Relaxed structures from a DFT study of interstitial W in Sb2Te3 (R-3m)

They can include metastable forms and reference structures, such as a clean host or a free molecule. Learned potentials proposed many of the starting structures, and made any amorphous part.

A periodic cell (Sb20Te30W, charge +4), relaxed in HSE06:
51
Lattice="10.7161 -3.7122 0 -4.2864 2.4748 -10.3073 0 14.8487 0" pbc="T T T"
Te 0.012 2.527 -10.299
Te 4.313 9.875 -10.3
Te 4.289 2.515 -10.238
Te -2.155 6.195 -10.223
Te 0.028 9.866 -10.209
Te 2.108 13.601 -10.229
Sb -1.994 16.216 -8.568
Sb 4.173 12.526 -8.529
Sb -2.186 8.427 -8.395
Sb 6.44 1.137 -8.328
Sb 2.121 1.265 -8.292
Sb 4.308 4.678 -8.349
Sb 0.03 4.977 -8.307
Sb 6.437 8.582 -8.259
Sb 2.029 8.785 -8.254
Sb 0.008 12.495 -8.148
Te 4.234 0.02 -6.69
Te 6.42 3.586 -6.664
Te -2.083 3.694 -6.701
Te 2.166 3.704 -6.615
Te -0.043 7.447 -6.62
Te 2.077 11.198 -6.636
Te -0.016 14.94 -6.624
Te 4.446 7.671 -6.445
Te -2.319 11.303 -6.435
Te 6.403 11.808 -6.417
W 6.429 9.455 -5.588
Te -0.004 2.328 -3.807
Te 8.415 9.81 -3.786
Te 6.451 -1.141 -3.682
Te 4.298 2.521 -3.651
Te 8.586 2.513 -3.69
Te 2.153 6.097 -3.702
Te 4.501 9.846 -3.723
Te 2.209 13.536 -3.716
Te 6.439 6.151 -3.589
Te 0.027 9.826 -3.633
Sb 8.503 -2.509 -2.229
Sb 2.113 1.159 -2.18
Sb -0.03 4.958 -2.053
Sb 4.339 12.397 -2.119
Sb 6.46 1.468 -1.98
Sb 8.55 4.972 -1.967
Sb 1.968 8.449 -1.987
Sb 4.287 4.955 -1.887
Sb 6.438 8.52 -1.795
Sb 0.147 12.178 -1.774
Te 0.056 7.276 -0.177
Te 2.194 11.15 -0.102
Te 6.459 3.716 -0.032
Te 10.695 11.14 -0.022

A periodic cell (Sb20Te30W, charge +3, net moment 1 μB), relaxed in HSE06:
51
Lattice="10.7161 -3.7122 0 -4.2864 2.4748 -10.3073 0 14.8487 0" pbc="T T T"
Te 4.264 2.481 -10.306
Te 4.326 9.896 -10.256
Te 0.03 9.913 -10.241
Te 2.139 13.672 -10.175
Sb 4.298 4.743 -8.444
Sb 0.055 4.973 -8.382
Sb -2.188 8.489 -8.404
Sb 2.083 8.728 -8.368
Sb 4.246 12.4 -8.352
Sb -2.167 16.101 -8.351
Sb 6.412 1.116 -8.328
Sb 2.112 1.258 -8.319
Sb 6.442 8.587 -8.173
Sb 0.098 12.502 -8.199
Te 4.26 0.037 -6.664
Te 6.419 3.608 -6.734
Te -2.119 3.7 -6.717
Te 2.163 3.781 -6.681
Te -0.063 7.442 -6.699
Te 4.337 7.442 -6.558
Te -2.194 11.146 -6.552
Te 2.125 11.177 -6.618
Te -0.021 14.935 -6.574
Te 6.355 11.519 -6.329
W 6.403 8.982 -5.435
Te -0.012 2.366 -3.799
Te 8.473 9.796 -3.764
Te 6.468 -1.1 -3.709
Te 8.544 2.555 -3.679
Te 2.122 6.155 -3.699
Te 0.068 9.88 -3.664
Te 2.206 13.537 -3.687
Te 4.278 2.522 -3.641
Te 6.432 6.483 -3.649
Te 4.477 9.848 -3.628
Sb 8.525 -2.474 -2.257
Sb 2.105 1.18 -2.132
Sb 8.611 5.022 -2.064
Sb -0.071 5.012 -2.034
Sb 2.059 8.545 -2.012
Sb 4.33 12.446 -1.973
Sb 6.405 1.35 -1.944
Sb 4.204 5.002 -1.927
Sb 0.18 12.268 -1.801
Sb 6.503 8.664 -1.72
Te -0.009 7.387 -0.195
Te 2.145 3.771 -0.051
Te 2.218 11.14 -0.104
Te 4.274 0.012 -0.017
Te 6.444 3.763 -0.007
Te 10.706 11.1 -0.012

A periodic cell (Sb20Te30W, charge +2, net moment 2 μB), relaxed in HSE06:
51
Lattice="10.7161 -3.7122 0 -4.2864 2.4748 -10.3073 0 14.8487 0" pbc="T T T"
Te 2.182 6.22 -10.284
Te 0.009 9.885 -10.229
Te 4.3 9.895 -10.241
Te 2.133 13.601 -10.219
Sb 6.416 1.137 -8.359
Sb 0.031 4.965 -8.389
Sb 2.08 8.726 -8.417
Sb 4.232 12.37 -8.393
Sb -2.113 16.087 -8.397
Sb 2.149 1.223 -8.337
Sb 4.307 4.864 -8.325
Sb -2.169 8.597 -8.279
Sb 0.063 12.455 -8.26
Sb 6.408 8.67 -8.156
Te 4.266 0.026 -6.677
Te -2.129 3.695 -6.727
Te 2.146 3.749 -6.697
Te 6.412 3.654 -6.672
Te -0.043 7.412 -6.686
Te 2.108 11.188 -6.651
Te -0.019 14.915 -6.627
Te 4.205 7.393 -6.548
Te 6.381 11.29 -6.496
Te -2.018 11.065 -6.447
W 6.455 8.692 -5.433
Te 6.457 -1.11 -3.68
Te -0.035 2.416 -3.688
Te 2.125 6.133 -3.656
Te 6.451 6.351 -3.698
Te 4.438 9.805 -3.691
Te 8.444 9.783 -3.728
Te 2.183 13.558 -3.665
Te 4.251 2.503 -3.636
Te 8.566 2.506 -3.64
Te 0.11 9.828 -3.632
Sb 8.51 -2.376 -2.063
Sb 2.081 1.221 -2.01
Sb 6.394 1.329 -1.956
Sb 8.656 4.948 -1.982
Sb -0.047 4.977 -1.963
Sb 2.121 8.544 -1.965
Sb 4.325 12.419 -2.021
Sb 4.193 4.959 -1.935
Sb 0.167 12.268 -1.898
Sb 6.49 8.626 -1.814
Te 0.008 7.43 -0.126
Te 2.155 11.145 -0.1
Te 4.272 -0.044 -0.035
Te 8.558 -0.006 -0.03
Te 2.145 3.749 -0.049
Te 10.69 11.123 -0.025

A periodic cell (Sb20Te30W, charge +4), relaxed in DD-RSH-CAM:
51
Lattice="10.7161 -3.7122 0 -4.2864 2.4748 -10.3073 0 14.8487 0" pbc="T T T"
Te 4.284 2.501 -10.273
Te 4.324 9.872 -10.276
Te -2.163 6.2 -10.248
Te 0.015 9.881 -10.213
Te 2.11 13.626 -10.249
Sb 4.17 12.487 -8.476
Sb -2.02 16.206 -8.505
Sb -2.189 8.485 -8.386
Sb 6.422 1.157 -8.342
Sb 2.129 1.287 -8.298
Sb 4.307 4.752 -8.347
Sb 0.023 5 -8.311
Sb 6.451 8.584 -8.305
Sb 2.074 8.759 -8.248
Sb 0.015 12.493 -8.182
Te 4.228 0.022 -6.67
Te 6.416 3.606 -6.66
Te -2.107 3.697 -6.68
Te 2.169 3.738 -6.609
Te -0.038 7.456 -6.604
Te 2.092 11.205 -6.61
Te -0.038 14.953 -6.602
Te 4.411 7.58 -6.456
Te -2.285 11.238 -6.46
Te 6.376 11.71 -6.427
W 6.432 9.328 -5.587
Te -0.011 2.348 -3.813
Te 8.421 9.796 -3.806
Te 6.435 -1.141 -3.667
Te 4.297 2.526 -3.659
Te 8.59 2.51 -3.71
Te 2.164 6.105 -3.714
Te 0.041 9.838 -3.668
Te 4.516 9.809 -3.728
Te 2.194 13.538 -3.728
Te 6.442 6.192 -3.613
Sb 8.518 -2.481 -2.158
Sb 2.116 1.176 -2.147
Sb -0.02 4.933 -2.064
Sb 4.322 12.397 -2.076
Sb 6.459 1.425 -1.977
Sb 8.567 4.967 -1.997
Sb 2.01 8.479 -1.981
Sb 4.275 4.967 -1.903
Sb 6.454 8.552 -1.788
Sb 0.14 12.215 -1.835
Te 0.054 7.291 -0.161
Te 2.17 11.15 -0.066
Te 4.295 0.048 -0.011
Te 6.467 3.728 -0.008
Te 10.688 11.14 -0.033

A periodic cell (Sb20Te30W, charge +3, net moment 1 μB), relaxed in DD-RSH-CAM:
51
Lattice="10.7161 -3.7122 0 -4.2864 2.4748 -10.3073 0 14.8487 0" pbc="T T T"
Te 2.168 6.237 -10.298
Te 0.02 9.911 -10.242
Te 4.336 9.877 -10.227
Te 2.133 13.655 -10.223
Sb 4.302 4.848 -8.364
Sb 0.028 4.997 -8.387
Sb -2.187 8.564 -8.365
Sb 4.24 12.388 -8.357
Sb 6.406 1.155 -8.35
Sb 2.132 1.275 -8.298
Sb 2.115 8.724 -8.317
Sb 0.079 12.502 -8.254
Sb -2.153 16.12 -8.349
Sb 6.476 8.616 -8.249
Te 6.417 3.642 -6.692
Te -2.144 3.722 -6.69
Te 2.152 3.772 -6.66
Te -0.043 7.438 -6.664
Te 4.249 0.041 -6.646
Te 2.113 11.193 -6.599
Te -0.043 14.945 -6.566
Te 4.248 7.399 -6.48
Te -2.129 11.122 -6.534
Te 6.346 11.433 -6.37
W 6.408 8.862 -5.49
Te -0.027 2.384 -3.799
Te 8.454 9.799 -3.784
Te 6.46 -1.102 -3.728
Te 4.286 2.517 -3.665
Te 8.567 2.527 -3.693
Te 2.131 6.158 -3.697
Te 6.451 6.415 -3.688
Te 4.485 9.806 -3.65
Te 0.083 9.869 -3.688
Te 2.178 13.548 -3.719
Sb 8.521 -2.414 -2.139
Sb 2.111 1.207 -2.092
Sb 8.63 5.003 -2.061
Sb 6.419 1.346 -1.954
Sb -0.041 4.965 -2.04
Sb 4.234 5.002 -1.956
Sb 2.101 8.568 -1.974
Sb 4.326 12.45 -2.022
Sb 0.128 12.291 -1.894
Sb 6.503 8.666 -1.752
Te 0.008 7.38 -0.145
Te 2.172 11.155 -0.073
Te 4.259 0.004 -0.04
Te 8.554 0.005 -0.02
Te 2.146 3.752 -0.049
Te 10.689 11.12 -0.034

A periodic cell (Sb20Te30W, charge +2, net moment 2 μB), relaxed in DD-RSH-CAM:
51
Lattice="10.7161 -3.7122 0 -4.2864 2.4748 -10.3073 0 14.8487 0" pbc="T T T"
Te 2.184 6.219 -10.288
Te 0.012 9.885 -10.234
Te 4.32 9.885 -10.229
Te 2.127 13.613 -10.238
Sb 6.415 1.156 -8.356
Sb 0.024 4.965 -8.384
Sb 2.117 8.711 -8.355
Sb 4.229 12.373 -8.367
Sb -2.126 16.09 -8.374
Sb 2.138 1.238 -8.313
Sb 4.309 4.887 -8.321
Sb -2.165 8.596 -8.287
Sb 0.044 12.453 -8.261
Sb 6.442 8.663 -8.227
Te -2.138 3.707 -6.697
Te 6.411 3.662 -6.652
Te 2.141 3.754 -6.668
Te -0.028 7.416 -6.658
Te 4.253 0.03 -6.649
Te 2.112 11.177 -6.611
Te -0.04 14.915 -6.593
Te 4.193 7.38 -6.484
Te 6.378 11.296 -6.465
Te -2.017 11.062 -6.437
W 6.453 8.693 -5.476
Te 8.445 9.789 -3.752
Te 6.459 -1.124 -3.708
Te -0.035 2.407 -3.724
Te 4.261 2.5 -3.664
Te 8.574 2.499 -3.667
Te 2.131 6.142 -3.673
Te 6.459 6.342 -3.719
Te 0.106 9.833 -3.664
Te 4.457 9.791 -3.698
Te 2.169 13.556 -3.703
Sb 8.505 -2.386 -2.041
Sb 2.086 1.224 -2.025
Sb 6.398 1.318 -1.964
Sb 8.653 4.949 -1.997
Sb -0.041 4.951 -1.989
Sb 4.218 4.97 -1.962
Sb 2.138 8.561 -1.951
Sb 0.112 12.289 -1.953
Sb 4.319 12.413 -2.037
Sb 6.483 8.631 -1.797
Te 0.012 7.414 -0.104
Te 2.158 11.147 -0.073
Te 4.269 -0.036 -0.038
Te 8.555 -0.006 -0.026
Te 2.139 3.735 -0.045
Te 10.685 11.124 -0.03

A periodic cell (Sb20Te30W, charge +3, net moment 1 μB), relaxed in r2SCAN+rVV10:
51
Lattice="10.7161 -3.7122 0 -4.2864 2.4748 -10.3073 0 14.8487 0" pbc="T T T"
Te 0.016 9.911 -10.238
Te 4.336 9.885 -10.245
Te 2.137 13.673 -10.196
Sb 4.298 4.784 -8.44
Sb 0.034 4.98 -8.378
Sb -2.191 8.517 -8.4
Sb -2.164 16.107 -8.356
Sb 6.41 1.142 -8.325
Sb 2.107 1.275 -8.311
Sb 2.089 8.719 -8.334
Sb 4.233 12.414 -8.348
Sb 6.447 8.587 -8.205
Sb 0.074 12.49 -8.199
Te 6.415 3.641 -6.695
Te -2.117 3.713 -6.686
Te 2.158 3.784 -6.656
Te -0.054 7.455 -6.658
Te 4.248 0.046 -6.631
Te -2.178 11.12 -6.561
Te 2.128 11.168 -6.588
Te 4.32 7.427 -6.546
Te -0.029 14.938 -6.546
Te 6.351 11.497 -6.33
W 6.405 8.981 -5.458
Te -0.003 2.384 -3.823
Te 8.486 9.782 -3.793
Te 6.473 -1.111 -3.721
Te 4.297 2.522 -3.674
Te 8.558 2.541 -3.708
Te 2.131 6.161 -3.73
Te 6.425 6.43 -3.658
Te 0.063 9.882 -3.691
Te 2.192 13.539 -3.714
Te 4.48 9.841 -3.642
Sb 8.535 -2.472 -2.234
Sb 2.113 1.194 -2.13
Sb 8.6 5.019 -2.059
Sb -0.057 4.985 -2.046
Sb 2.073 8.554 -2.014
Sb 4.322 12.433 -1.98
Sb 6.419 1.348 -1.949
Sb 4.223 5.006 -1.943
Sb 0.146 12.279 -1.822
Sb 6.498 8.651 -1.706
Te 0.002 7.377 -0.17
Te 2.205 11.136 -0.082
Te 4.278 0.027 -0.022
Te 8.559 -0.004 -0.006
Te 2.137 3.749 -0.046
Te 6.451 3.766 -0.013
Te 10.707 11.114 -0.014
